Relaxed structures: AlB3N2P2

In AlB3N2P2, every Al atom was replaced by Ga or In. Each began in the structure of AlB3N2P2, and the atoms and the lattice relaxed within its symmetry.

GaB3N2P2 (Pmm2), unstable to distortion according to a learned potential, relaxed in PBE+D3(BJ) (VASP):
{"group": "Pmm2", "cell": {"a": 3.058, "b": 6.355, "c": 5.342}, "sites": [["B", "1b", 0, 0.5, 0.382], ["B", "1c", 0.5, 0, 0.4471], ["B", "1d", 0.5, 0.5, 0.9717], ["Ga", "1a", 0, 0, 0.875], ["N", "1c", 0.5, 0, 0.7045], ["N", "1d", 0.5, 0.5, 0.2508], ["P", "1a", 0, 0, 0.2716], ["P", "1b", 0, 0.5, 0.764]]}

InB3N2P2 (Pmm2), unstable to distortion according to a learned potential, relaxed in PBE+D3(BJ) (VASP):
{"group": "Pmm2", "cell": {"a": 3.156, "b": 6.112, "c": 5.624}, "sites": [["B", "1b", 0, 0.5, 0.3619], ["B", "1c", 0.5, 0, 0.4557], ["B", "1d", 0.5, 0.5, 0.9642], ["In", "1a", 0, 0, 0.8983], ["N", "1c", 0.5, 0, 0.6945], ["N", "1d", 0.5, 0.5, 0.2313], ["P", "1a", 0, 0, 0.2988], ["P", "1b", 0, 0.5, 0.7619]]}
